Relaxed structures: In2AlP2Sb

In In2AlP2Sb, every P atom was replaced by N or As. Each began in the structure of In2AlP2Sb, and the atoms and the lattice relaxed within its symmetry.

In2AlP2Sb (Imm2), relaxed in PBE+D3 (VASP):
{"group": "Imm2", "cell": {"a": 4.213, "b": 4.262, "c": 17.976}, "sites": [["Al", "2a", 0, 0, 0.3213], ["In", "2a", 0, 0, 0.0084], ["In", "2a", 0, 0, 0.6709], ["P", "2b", 0, 0.5, 0.089], ["P", "2b", 0, 0.5, 0.7525], ["Sb", "2b", 0, 0.5, 0.4079]]}

In2AlP2Sb (Imm2), relaxed in AM05 (SIESTA):
{"group": "Imm2", "cell": {"a": 4.218, "b": 4.259, "c": 17.995}, "sites": [["Al", "2a", 0, 0, 0.3218], ["In", "2a", 0, 0, 0.008], ["In", "2a", 0, 0, 0.6707], ["P", "2b", 0, 0.5, 0.0888], ["P", "2b", 0, 0.5, 0.7525], ["Sb", "2b", 0, 0.5, 0.4082]]}

In2AlN2Sb (Imm2), relaxed in PBE+D3 (VASP):
{"group": "Imm2", "cell": {"a": 3.361, "b": 3.977, "c": 17.185}, "sites": [["Al", "2a", 0, 0, 0.2967], ["In", "2a", 0, 0, 0.0378], ["In", "2a", 0, 0, 0.6764], ["N", "2b", 0, 0.5, 0.0971], ["N", "2b", 0, 0.5, 0.7436], ["Sb", "2b", 0, 0.5, 0.3983]]}

In2AlN2Sb (Imm2), relaxed in AM05 (SIESTA):
{"group": "Imm2", "cell": {"a": 3.364, "b": 4.008, "c": 17.031}, "sites": [["Al", "2a", 0, 0, 0.2972], ["In", "2a", 0, 0, 0.0381], ["In", "2a", 0, 0, 0.6772], ["N", "2b", 0, 0.5, 0.097], ["N", "2b", 0, 0.5, 0.743], ["Sb", "2b", 0, 0.5, 0.3975]]}

In2AlAs2Sb (Imm2), relaxed in AM05 (SIESTA):
{"group": "Imm2", "cell": {"a": 4.33, "b": 4.359, "c": 18.418}, "sites": [["Al", "2a", 0, 0, 0.3257], ["As", "2b", 0, 0.5, 0.0869], ["As", "2b", 0, 0.5, 0.7542], ["In", "2a", 0, 0, 0.0041], ["In", "2a", 0, 0, 0.6705], ["Sb", "2b", 0, 0.5, 0.4086]]}

In2AlAs2Sb (Imm2), held on the lattice of In2AlP2Sb, relaxed in PBEsol (Quantum ESPRESSO):
{"group": "Imm2", "cell": {"a": 4.191, "b": 4.235, "c": 17.875}, "sites": [["Al", "2a", 0, 0, 0.3252], ["As", "2b", 0, 0.5, 0.087], ["As", "2b", 0, 0.5, 0.7543], ["In", "2a", 0, 0, 0.0047], ["In", "2a", 0, 0, 0.6708], ["Sb", "2b", 0, 0.5, 0.4081]]}

In2AlAs2Sb (Imm2), held on the lattice of In2AlP2Sb, relaxed in PBE+D3 (VASP):
{"group": "Imm2", "cell": {"a": 4.213, "b": 4.262, "c": 17.976}, "sites": [["Al", "2a", 0, 0, 0.3252], ["As", "2b", 0, 0.5, 0.087], ["As", "2b", 0, 0.5, 0.7544], ["In", "2a", 0, 0, 0.0046], ["In", "2a", 0, 0, 0.671], ["Sb", "2b", 0, 0.5, 0.4079]]}

In2AlAs2Sb (Imm2), held on the lattice of In2AlP2Sb, relaxed in AM05 (SIESTA):
{"group": "Imm2", "cell": {"a": 4.218, "b": 4.259, "c": 17.995}, "sites": [["Al", "2a", 0, 0, 0.3255], ["As", "2b", 0, 0.5, 0.0869], ["As", "2b", 0, 0.5, 0.7544], ["In", "2a", 0, 0, 0.0044], ["In", "2a", 0, 0, 0.6707], ["Sb", "2b", 0, 0.5, 0.4082]]}
